Relaxed structures: Pt3In

One point defect at a time was put into Pt3In: In vacancy; Pt-on-In antisite; Pt vacancy. The perfect cell has 24 atoms. Its lattice was held, and the atoms relaxed.

A neutral In vacancy in Pt3In (P63/mmc), 24-atom cell, relaxed in r2SCAN:
{"group": "R32", "cell": {"a": 9.878, "c": 13.852}, "sites": [["In", "6c", 0, 0, 0.1659], ["In", "9d", 0, 0.3337, 0], ["Pt", "9d", 0, 0.8287, 0], ["Pt", "9e", 0, 0.5052, 0.5], ["Pt", "18f", 0.0012, 0.834, 0.3344], ["Pt", "18f", 0.0086, 0.5073, 0.1665]]}

A neutral In vacancy in Pt3In (P63/mmc), 24-atom cell, relaxed in PBEsol:
{"group": "R32", "cell": {"a": 9.828, "c": 13.771}, "sites": [["In", "6c", 0, 0, 0.1659], ["In", "9d", 0, 0.3336, 0], ["Pt", "9d", 0, 0.8282, 0], ["Pt", "9e", 0, 0.5052, 0.5], ["Pt", "18f", 0.0014, 0.8341, 0.3347], ["Pt", "18f", 0.0084, 0.5075, 0.1665]]}

A neutral Pt-on-In antisite in Pt3In (P63/mmc), 24-atom cell, relaxed in r2SCAN:
{"group": "R32", "cell": {"a": 9.878, "c": 13.852}, "sites": [["In", "6c", 0, 0, 0.1627], ["In", "9d", 0, 0.3321, 0], ["Pt", "3b", 0, 0, 0.5], ["Pt", "9d", 0, 0.8263, 0], ["Pt", "9e", 0, 0.5037, 0.5], ["Pt", "18f", 0.0022, 0.8359, 0.3318], ["Pt", "18f", 0.0055, 0.5062, 0.1665]]}

A neutral Pt-on-In antisite in Pt3In (P63/mmc), 24-atom cell, relaxed in PBEsol:
{"group": "R32", "cell": {"a": 9.828, "c": 13.771}, "sites": [["In", "6c", 0, 0, 0.1629], ["In", "9d", 0, 0.332, 0], ["Pt", "3b", 0, 0, 0.5], ["Pt", "9d", 0, 0.8263, 0], ["Pt", "9e", 0, 0.5044, 0.5], ["Pt", "18f", 0.0021, 0.8356, 0.332], ["Pt", "18f", 0.0056, 0.5062, 0.1664]]}

A neutral Pt vacancy in Pt3In (P63/mmc), 24-atom cell, relaxed in r2SCAN:
23
Lattice="-2.8515 4.9389 4.6173 -2.8515 -4.9389 4.6173 5.703 0 4.6173" pbc="T T T"
Pt -1.407 -0.794 3.495
Pt 1.406 -0.835 3.479
Pt 0.025 1.583 3.475
Pt 4.282 0.839 5.747
Pt -1.474 -4.162 5.766
In -2.736 -1.65 5.776
In 2.736 -1.65 5.767
Pt -1.377 0.777 5.781
Pt 1.377 0.777 5.762
Pt -2.952 3.316 5.793
In 0 3.286 5.772
In 0.011 -3.229 7.966
Pt 1.407 -0.794 8.049
Pt 2.851 -3.291 8.08
Pt -4.295 -0.804 8.091
Pt -1.406 -0.835 8.064
Pt -0.025 1.583 8.068
In 2.851 1.661 8.08
Pt 1.444 4.135 8.069
In -2.862 1.71 8.195
Pt 0.101 -1.623 10.368
Pt -1.378 0.777 10.394
Pt 1.421 0.839 10.414

A neutral Pt vacancy in Pt3In (P63/mmc), 24-atom cell, relaxed in PBEsol:
23
Lattice="-2.837 4.9138 4.5903 -2.837 -4.9138 4.5903 5.674 0 4.5903" pbc="T T T"
Pt -1.4 -0.789 3.467
Pt 1.396 -0.821 3.458
Pt 0.018 1.58 3.452
Pt -1.471 -4.146 5.733
In -2.721 -1.64 5.741
In 2.721 -1.64 5.734
Pt -1.372 0.781 5.75
Pt 1.372 0.781 5.726
Pt 4.264 0.826 5.712
In 0 3.271 5.738
Pt -2.925 3.293 5.759
In 0.008 -3.211 7.916
Pt 2.837 -3.281 8.033
Pt -4.275 -0.801 8.039
Pt -1.396 -0.821 8.018
Pt 1.4 -0.789 8.009
Pt -0.018 1.58 8.024
In 2.837 1.65 8.033
Pt 1.438 4.113 8.027
In -2.845 1.703 8.151
Pt 0.088 -1.621 10.307
Pt -1.366 0.768 10.333
Pt 1.41 0.826 10.354
